Relaxed structures: ZrSeTe

Sheets with different numbers of (0001) layers were taken from layered ZrSeTe, stacked as in the bulk. Each sheet stands free in vacuum, and its atoms and in-plane lattice relaxed.

A sheet of ZrSeTe (P3m1), 1 layer, relaxed in PBE+D3(BJ) (GPAW):
3
Lattice="3.817 0 0 -1.9085 3.3056 0 0 0 16.4294" pbc="T T F"
Se 1.909 1.102 6.513
Zr 0 0 8.02
Te 0 2.204 9.924

A sheet of ZrSeTe (P3m1), 2 layers, relaxed in PBE+D3(BJ) (GPAW):
6
Lattice="3.8028 0 0 -1.9014 3.2933 0 0 0 22.7745" pbc="T T F"
Se 1.901 1.098 6.502
Zr 0 0 8.02
Te 0 2.196 9.92
Se 1.901 1.098 12.855
Zr 0 0 14.373
Te 0 2.196 16.28

A sheet of ZrSeTe (P3m1), 3 layers, relaxed in PBE+D3(BJ) (GPAW):
9
Lattice="3.7983 0 0 -1.8992 3.2895 0 0 0 29.1195" pbc="T T F"
Se 1.899 1.096 6.503
Zr 0 0 8.024
Te 0 2.193 9.926
Se 1.899 1.096 12.848
Zr 0 0 14.373
Te 0 2.193 16.269
Se 1.899 1.096 19.195
Zr 0 0 20.715
Te 0 2.193 22.625

A sheet of ZrSeTe (P3m1), 4 layers, relaxed in PBE+D3(BJ) (GPAW):
12
Lattice="3.7957 0 0 -1.8979 3.2872 0 0 0 35.4646" pbc="T T F"
Se 1.898 1.096 6.512
Zr 0 0 8.035
Te 0 2.191 9.938
Se 1.898 1.096 12.854
Zr 0 0 14.38
Te 0 2.191 16.277
Se 1.898 1.096 19.186
Zr 0 0 20.711
Te 0 2.191 22.609
Se 1.898 1.096 25.528
Zr 0 0 27.05
Te 0 2.191 28.96
